Relaxed structures: La2Ni

Films of La2Ni with (110) faces were cut to different thicknesses. Each has the bulk's composition, and bare surfaces. The in-plane lattice was held at the bulk's, and all atoms relaxed.

La2Ni (C2/m), relaxed in r2SCAN (doubtful: it relaxed to a cell whose proportions differ from the given one's by over 8%):
{"group": "C2/m", "cell": {"a": 13.01, "b": 3.831, "c": 8.525, "beta": 127.56}, "sites": [["La", "4i", 0.0883, 0, 0.4003], ["La", "4i", 0.1689, 0.5, 0.0728], ["Ni", "4i", 0.1243, 0.5, 0.6874]]}

The (110) surface of La2Ni (C2/m), 3.5 Å film, relaxed in PBEsol:
6
Lattice="6.2469 0.0063 0 -1.2007 7.1199 0 0 0 15.9834" pbc="T T F"
La 2.304 0.57 6.323
La 3.575 4.783 7.43
Ni 0.835 5.602 7.679
Ni 3.081 2.324 8.305
La 0.341 3.144 8.554
La 2.813 0.237 9.66

The (110) surface of La2Ni (C2/m), 3.5 Å film, relaxed in r2SCAN:
6
Lattice="6.4991 0.0021 0 -1.254 7.268 0 0 0 15.9834" pbc="T T F"
La 2.123 0.419 6.355
La 3.643 4.753 7.354
Ni 0.867 5.707 7.729
Ni 3.202 2.381 8.254
La 0.426 3.335 8.63
La 3.2 0.401 9.629

The (110) surface of La2Ni (C2/m), 7.0 Å film, relaxed in PBEsol (doubtful: the cells may differ in a second way, such as a distortion that only some of them made, so their differences needn't come from the stated change):
12
Lattice="6.2469 0.0063 0 -1.2007 7.1199 0 0 0 19.4757" pbc="T T F"
La 3.301 1.445 7.029
La 2.748 5.02 7.026
La 0.192 0.236 8.814
Ni 2.382 2.975 8.798
La -0.409 3.792 8.789
Ni 1.776 6.5 8.802
La 3.795 1.37 10.661
Ni 1.01 2.227 10.674
La 3.196 4.935 10.687
Ni 0.405 5.752 10.678
La 0.686 0.162 12.446
La 0.039 3.707 12.45

The (110) surface of La2Ni (C2/m), 7.0 Å film, relaxed in r2SCAN:
12
Lattice="6.4991 0.0021 0 -1.254 7.268 0 0 0 19.4757" pbc="T T F"
La 3.297 1.529 7.026
La 2.861 5.32 6.97
La -0.282 3.937 8.649
Ni 2.59 3.212 8.727
La 0.331 0.297 8.853
Ni 1.768 6.552 8.876
La 3.816 1.34 10.622
Ni 1.125 2.354 10.6
Ni 0.303 5.693 10.749
La 3.175 4.968 10.827
La 0.85 0.109 12.449
La 0.032 3.585 12.506

The (110) surface of La2Ni (C2/m), 10.5 Å film, relaxed in PBEsol:
18
Lattice="6.2469 0.0063 0 -1.2007 7.1199 0 0 0 22.968" pbc="T T F"
La 2.541 5.872 6.612
La 2.483 2.072 6.904
La -0.373 4.415 8.459
Ni 2.814 4.099 8.56
Ni 1.303 7.035 8.602
La 5.579 0.733 8.793
La 2.505 1.953 10.412
Ni -0.334 6.253 10.351
La 2.517 5.621 10.903
La 5.386 3.912 12.065
La 0.353 0.454 12.556
Ni 1.991 3.274 12.617
La 3.525 1.68 14.175
Ni 0.353 2.491 14.366
Ni 5.089 5.434 14.408
La 2.03 5.112 14.509
La 0.374 0.335 16.064
La 5.363 3.661 16.356

The (110) surface of La2Ni (C2/m), 10.5 Å film, relaxed in r2SCAN:
18
Lattice="6.4991 0.0021 0 -1.254 7.268 0 0 0 22.968" pbc="T T F"
La 1.997 5.929 6.75
La 3.115 2.366 6.89
La 6.065 0.32 8.439
Ni 3.297 4.158 8.538
Ni 2.491 0.109 8.616
La -0.209 4.175 8.92
Ni -0.22 6.341 10.394
La 2.762 1.931 10.499
La 2.78 5.68 10.591
La 5.436 4.045 12.377
La 0.209 0.524 12.469
Ni 1.937 3.382 12.574
La 1.926 5.547 14.048
Ni 0.48 2.346 14.352
Ni 4.919 5.567 14.43
La 3.405 2.137 14.529
La 6.355 0.091 16.078
La -0.28 3.794 16.217

The (110) surface of La2Ni (C2/m), 14.0 Å film, relaxed in PBEsol (doubtful: the cells may differ in a second way, such as a distortion that only some of them made, so their differences needn't come from the stated change):
24
Lattice="6.2469 0.0063 0 -1.2007 7.1199 0 0 0 26.4602" pbc="T T F"
La 2.635 1.412 6.946
La 2.062 4.98 6.947
Ni 1.78 2.963 8.728
Ni 1.172 6.515 8.729
La 5.85 0.366 8.828
La 5.261 3.927 8.813
La 2.871 1.329 10.743
Ni 0.274 2.415 10.717
La 2.278 4.891 10.744
Ni -0.328 5.967 10.72
La 5.918 0.431 12.625
La 5.318 3.99 12.628
La 2.056 2.783 13.835
La 1.456 6.344 13.832
Ni 1.453 0.792 15.743
La 5.103 1.884 15.717
Ni 0.855 4.361 15.741
La 4.495 5.443 15.716
La 2.124 2.848 17.633
La 1.512 6.406 17.647
Ni 6.194 0.25 17.732
Ni 5.601 3.818 17.731
La 5.339 1.802 19.514
La 4.712 5.353 19.513

The (110) surface of La2Ni (C2/m), 14.0 Å film, relaxed in r2SCAN:
24
Lattice="6.4991 0.0021 0 -1.254 7.268 0 0 0 26.4602" pbc="T T F"
La 2.727 1.534 6.848
La 2.115 5.173 6.849
Ni 1.829 3.082 8.619
Ni 1.198 6.712 8.619
La 6.131 0.412 8.705
La 5.512 4.049 8.7
La 2.929 1.396 10.632
Ni 0.291 2.508 10.617
La 2.306 5.031 10.634
Ni -0.337 6.143 10.621
La 6.193 0.476 12.502
La 5.574 4.11 12.502
La 2.1 2.799 13.959
La 1.466 6.433 13.958
Ni 1.504 0.765 15.843
La 5.364 1.879 15.828
Ni 0.878 4.398 15.839
La 4.734 5.512 15.826
Ni 6.465 0.193 17.842
La 2.163 2.863 17.755
Ni -0.658 3.828 17.841
La 1.528 6.494 17.76
La 5.567 1.74 19.612
La 4.925 5.369 19.611
